Relaxed structures: AlGaSSe2

The Al and Ga atoms of AlGaSSe2 were arranged in different patterns on the sites that they share. All patterns used one cell of 20 atoms with 8 of these sites, and the atoms and the lattice relaxed.

AlGaSSe2 (Pmm2), relaxed in HSE06 (VASP):
{"group": "Pmm2", "cell": {"a": 6.994, "b": 6.994, "c": 11.284}, "sites": [["Al", "2f", 0.2656, 0.5, 0.4996], ["Al", "2g", 0, 0.2657, 0.2505], ["Ga", "2e", 0.2373, 0, 0.0017], ["Ga", "2h", 0.5, 0.2374, 0.7508], ["S", "1a", 0, 0, 0.3558], ["S", "1b", 0, 0.5, 0.6049], ["S", "1c", 0.5, 0, 0.113], ["S", "1d", 0.5, 0.5, 0.8621], ["Se", "2e", 0.2455, 0, 0.7869], ["Se", "2f", 0.2536, 0.5, 0.2863], ["Se", "2g", 0, 0.255, 0.0375], ["Se", "2h", 0.5, 0.2468, 0.5356]]}

AlGaSSe2 (Pmm2), relaxed in PBEsol (GPAW):
{"group": "Pmm2", "cell": {"a": 6.965, "b": 6.965, "c": 11.175}, "sites": [["Al", "2f", 0.2655, 0.5, 0.4996], ["Al", "2g", 0, 0.2657, 0.2506], ["Ga", "2e", 0.2366, 0, 0.002], ["Ga", "2h", 0.5, 0.2368, 0.751], ["S", "1a", 0, 0, 0.36], ["S", "1b", 0, 0.5, 0.6091], ["S", "1c", 0.5, 0, 0.1185], ["S", "1d", 0.5, 0.5, 0.8675], ["Se", "2e", 0.2413, 0, 0.7844], ["Se", "2f", 0.2576, 0.5, 0.2837], ["Se", "2g", 0, 0.2593, 0.0349], ["Se", "2h", 0.5, 0.2429, 0.5331]]}

AlGaSSe2 (Pmm2), relaxed in r2SCAN (VASP):
{"group": "Pmm2", "cell": {"a": 6.992, "b": 6.993, "c": 11.223}, "sites": [["Al", "2f", 0.2658, 0.5, 0.5002], ["Al", "2g", 0, 0.266, 0.2506], ["Ga", "2e", 0.2372, 0, 0.0015], ["Ga", "2h", 0.5, 0.2374, 0.7511], ["S", "1a", 0, 0, 0.3566], ["S", "1b", 0, 0.5, 0.6064], ["S", "1c", 0.5, 0, 0.1139], ["S", "1d", 0.5, 0.5, 0.8636], ["Se", "2e", 0.245, 0, 0.7859], ["Se", "2f", 0.254, 0.5, 0.2858], ["Se", "2g", 0, 0.2554, 0.0364], ["Se", "2h", 0.5, 0.2463, 0.5351]]}

AlGaSSe2 (Pmm2), relaxed in SG4 (VASP):
{"group": "Pmm2", "cell": {"a": 6.946, "b": 6.946, "c": 11.158}, "sites": [["Al", "2e", 0.2655, 0, 0.749], ["Al", "2h", 0.5, 0.2656, 0.5003], ["Ga", "2f", 0.2377, 0.5, 0.249], ["Ga", "2g", 0, 0.2377, 0.9979], ["S", "1a", 0, 0, 0.6398], ["S", "1b", 0, 0.5, 0.8837], ["S", "1c", 0.5, 0, 0.3914], ["S", "1d", 0.5, 0.5, 0.135], ["Se", "2e", 0.2583, 0, 0.9647], ["Se", "2f", 0.2425, 0.5, 0.4663], ["Se", "2g", 0, 0.2422, 0.2148], ["Se", "2h", 0.5, 0.258, 0.7163]]}

AlGaSSe2 (P43), relaxed in PBEsol (GPAW):
{"group": "P4_3", "cell": {"a": 6.962, "c": 11.18}, "sites": [["Al", "4a", 0.2486, 0.4889, 0.4935], ["Ga", "4a", 0.0175, 0.7515, 0.7476], ["S", "4a", 0.2476, 0.2484, 0.1322], ["Se", "4a", 0.0108, 0.745, 0.9651], ["Se", "4a", 0.255, 0.4942, 0.7092]]}

AlGaSSe2 (P43), relaxed in r2SCAN (VASP):
{"group": "P4_3", "cell": {"a": 6.99, "c": 11.235}, "sites": [["Al", "4a", 0.2474, 0.4884, 0.4935], ["Ga", "4a", 0.0172, 0.7529, 0.7475], ["S", "4a", 0.2464, 0.7532, 0.3861], ["Se", "4a", 0.0086, 0.7454, 0.9631], ["Se", "4a", 0.2547, 0.499, 0.7074]]}

AlGaSSe2 (P43), relaxed in SG4 (VASP):
{"group": "P4_3", "cell": {"a": 6.943, "c": 11.163}, "sites": [["Al", "4a", 0.2489, 0.4879, 0.4937], ["Ga", "4a", 0.0157, 0.7514, 0.7471], ["S", "4a", 0.2474, 0.2487, 0.1335], ["Se", "4a", 0.0101, 0.7464, 0.9639], ["Se", "4a", 0.2535, 0.494, 0.7094]]}

AlGaSSe2 (Imm2), relaxed in HSE06 (VASP):
{"group": "Imm2", "cell": {"a": 6.966, "b": 7.023, "c": 11.287}, "sites": [["Al", "4c", 0.2342, 0, 0.0038], ["Ga", "4d", 0, 0.2625, 0.2551], ["S", "2a", 0, 0, 0.3659], ["S", "2b", 0, 0.5, 0.6097], ["Se", "4c", 0.2449, 0, 0.7907], ["Se", "4d", 0, 0.253, 0.04]]}

AlGaSSe2 (Imm2), relaxed in PBEsol (GPAW):
{"group": "Imm2", "cell": {"a": 6.936, "b": 6.995, "c": 11.173}, "sites": [["Al", "4c", 0.2343, 0, 0.0041], ["Ga", "4d", 0, 0.2631, 0.2552], ["S", "2a", 0, 0, 0.3712], ["S", "2b", 0, 0.5, 0.6141], ["Se", "4c", 0.2405, 0, 0.7882], ["Se", "4d", 0, 0.2569, 0.0373]]}

AlGaSSe2 (Imm2), relaxed in r2SCAN (VASP):
{"group": "Imm2", "cell": {"a": 6.973, "b": 7.019, "c": 11.223}, "sites": [["Al", "4c", 0.2339, 0, 0.0041], ["Ga", "4d", 0, 0.2628, 0.2554], ["S", "2a", 0, 0, 0.3671], ["S", "2b", 0, 0.5, 0.6105], ["Se", "4c", 0.2445, 0, 0.7899], ["Se", "4d", 0, 0.2536, 0.0392]]}

AlGaSSe2 (Imm2), relaxed in SG4 (VASP):
{"group": "Imm2", "cell": {"a": 6.919, "b": 6.973, "c": 11.158}, "sites": [["Al", "4c", 0.2343, 0, 0.0042], ["Ga", "4d", 0, 0.2622, 0.2554], ["S", "2a", 0, 0, 0.3691], ["S", "2b", 0, 0.5, 0.6137], ["Se", "4c", 0.2414, 0, 0.7884], ["Se", "4d", 0, 0.2573, 0.038]]}

AlGaSSe2 (P1), relaxed in PBEsol (GPAW):
20
Lattice="6.9784 0.0005 0.0075 0.0006 6.9487 -0.0083 0.0121 -0.0135 11.1774" pbc="T T T"
S 3.495 3.483 1.486
Se 6.962 1.688 2.349
Se 6.962 5.278 2.405
Al 5.33 3.476 2.731
Ga 1.641 3.477 2.765
S 3.484 6.925 4.31
Se 5.279 3.454 5.143
Se 1.688 3.454 5.199
Al 3.49 1.825 5.54
Al 3.49 5.082 5.543
S 0.025 6.939 7.013
Se 3.51 1.787 7.951
Se 3.511 5.13 7.954
Ga 1.859 6.933 8.318
Ga 5.164 6.934 8.316
S 0.014 3.461 9.856
Se 1.818 0.007 10.758
Se 5.196 0.009 10.757
Al 0.017 1.633 11.106
Ga 0.017 5.308 11.142

AlGaSSe2 (P1), relaxed in r2SCAN (VASP):
20
Lattice="7.004 -0.0002 0.0031 -0.0001 6.9815 -0.0037 0.005 -0.0061 11.2271" pbc="T T T"
S 3.502 3.502 1.533
Se 6.988 1.723 2.341
Se 6.989 5.281 2.388
Al 5.353 3.496 2.743
Ga 1.648 3.497 2.773
S 3.489 6.964 4.371
Se 5.269 3.477 5.148
Se 1.712 3.476 5.199
Al 3.497 1.842 5.564
Al 3.497 5.11 5.57
S 0.018 6.974 7.096
Se 3.517 1.774 7.967
Se 3.518 5.187 7.973
Ga 1.857 6.972 8.357
Ga 5.179 6.972 8.355
S 0.009 3.484 9.944
Se 1.794 0.009 10.784
Se 5.233 0.011 10.781
Al 0.013 1.64 11.161
Ga 0.01 5.334 11.187

AlGaSSe2 (P1), relaxed in SG4 (VASP):
20
Lattice="6.9577 -0.0046 0.0061 -0.0045 6.9307 -0.0075 0.01 -0.0123 11.1623" pbc="T T T"
S 3.475 3.475 1.499
Se 6.942 1.681 2.345
Se 6.947 5.259 2.393
Al 5.313 3.466 2.728
Ga 1.641 3.468 2.757
S 3.466 6.903 4.306
Se 5.264 3.445 5.137
Se 1.679 3.44 5.182
Al 3.479 1.817 5.529
Al 3.475 5.067 5.533
S 0.017 6.919 7.027
Se 3.499 1.773 7.936
Se 3.491 5.121 7.94
Ga 1.838 6.915 8.303
Ga 5.148 6.911 8.301
S 6.962 3.46 9.867
Se 1.807 0.008 10.733
Se 5.179 0 10.733
Al 0.011 1.63 11.093
Ga 0.011 5.291 11.127
